Computed properties of HfLuB4 (Pmmm)

This crystal was modelled from HfZrB4 (Pmmm) by replacing Zr by Lu.

The geometry is from r2SCAN (VASP, 520 eV cutoff) under symmetry constraints. Values from the machine-learned potential PET-OMAD-S and LDA (GPAW) follow a separate relaxation.

Computing times, on virtual CPUs of a shared Intel Xeon server
Method | k-points | One run
r2SCAN (VASP) | 12×11×7 | not given
LDA (GPAW) | 12×11×7 | 4 min on 2 CPUs
MVS (VASP) | 12×11×7 | not given
rSCAN (VASP) | 12×11×7 | not given
HSE06 (VASP) | 10×10×6 | not given
PET-OMAD-S | n/a | under 1 s on 1 CPU
One run is the wall time to compute the 6-atom cell from scratch, at fixed geometry with those k-points, plus any analysis of its bands, orbitals and charges, which differs between methods. HSE06 (VASP) takes its exact exchange from every second k-point along each axis.

The thermal expansion is from quasi-harmonic theory to first order, for the perfect crystal. Against 74 measured crystals, r2SCAN's mean coefficient was typically 10% off, and one time in ten 30% or more. PBEsol's was no worse, at 9% and 21%. The phonons were computed in supercells, with k-meshes of their own and a smearing of 0.3 eV. The learned potential's expansion is only a rough guide: typically 10% off PBEsol's, and at times a third or more. A metal's electrons add a small part, which the learned potential leaves out. The heat capacity is that of harmonic phonons and any free electrons at the static lattice, with the work of expansion. Against 65 measured crystals, the heat capacity in r2SCAN or PBEsol was typically 1.5% off, and one time in ten 5% or more.

The crystal is orthorhombic (Pmmm). Its primitive cell in POSCAR format:
HfLuB4
1.0
3.1773 0 0
0 3.5751 0
0 0 5.5241
B Lu Hf
4 1 1
Direct
0 0.5 0.3274
0 0.5 0.6726
0.5 0.5 0.1625
0.5 0.5 0.8375
0.5 0 0.5
0 0 0

Method | Formation energy (eV/atom) | Volume per atom (Å³) | Mean linear thermal expansion coefficient at 300 K (10⁻⁶/K) | Heat capacity at constant pressure at 300 K (J/(K·mol of atoms))
r2SCAN | −0.922 | 10.46 | 5.40 | 16.9
PET-OMAD-S | −0.842 | 10.17 | 10.30 | 17.7
LDA | −0.940 | 10.01 | n/a | n/a

It has no band gap in r2SCAN, and the states at the Fermi level are mainly Hf d and Lu d. It has none in HSE06 either.

At 0 K, r2SCAN finds no imaginary vibration at the zone centre.